Monoclinic MgCd3S2Te2 from first principles

The starting structure is that of CdTe (F-43m), with 1/4 of the Cd replaced by Mg and 1/2 of the Te replaced by S in one ordered arrangement.

Method
We optimised the atoms and lattice with plane-wave HSE06 in VASP, keeping the symmetry. For comparison we relaxed it with r2SCAN (VASP) and the machine-learned potential PET-MAD-S 1.6+D3(BJ).

Computing times, on virtual CPUs of a shared Intel Xeon server
Method | k-points | One run
HSE06 (VASP) | 4×4×2 | 5.4 min on 16 CPUs
r2SCAN (VASP) | 6×6×4 | 5.4 min on 2 CPUs
SCAN+rVV10 (VASP) | 6×6×4 | 7 min on 2 CPUs
PET-MAD-S 1.6+D3(BJ) | n/a | under 1 s on 1 CPU
One run is the wall time to compute the 8-atom cell from scratch, at fixed geometry with those k-points, plus any analysis of its bands, orbitals and charges, which differs between methods. Semilocal runs correct the energies, forces and stresses of HSE06 (VASP) for a coarse k-mesh, and a single run's time leaves them out.

Spin-orbit coupling is left out of the properties listed below, though the crystal holds Te. The formation energy's elemental references include the S8 molecule. The HSE06 k-mesh is coarse, which can put its gap about 0.05 eV off.

Properties
Property | Method and value
Band gap (eV) | HSE06 gives 1.72, r2SCAN gives 1.34
Formation energy (eV/atom) | HSE06 gives −0.807, r2SCAN gives −0.837, PET-MAD-S 1.6+D3(BJ) gives −0.862
Volume per atom (Å³) | HSE06 gives 29.28, r2SCAN gives 29.21, PET-MAD-S 1.6+D3(BJ) gives 28.68
Bulk modulus (GPa) | PET-MAD-S 1.6+D3(BJ) gives 48

In HSE06 the gap is direct; the valence edge is mainly Te p. PBEsol in the program VASP disagrees on the band gap, giving 0.82 eV.

Stability
At 0 K, PBEsol in the program VASP finds no imaginary vibration at the zone centre.

Structure
The crystal is monoclinic (Cm). Its primitive cell in POSCAR format:
MgCd3S2Te2
1.0
7.2202 -2.1848 -0.0518
7.2202 2.1848 -0.0518
-1.3662 0 7.4352
Mg S Cd Te
1 2 3 2
Direct
0.5075 0.5075 0.4742
0.6801 0.6801 0.5518
0.9469 0.9469 0.3337
0.991 0.991 0.0208
0.7654 0.7654 0.2809
0.2352 0.2352 0.7237
0.4337 0.4337 0.7941
0.1902 0.1902 0.0707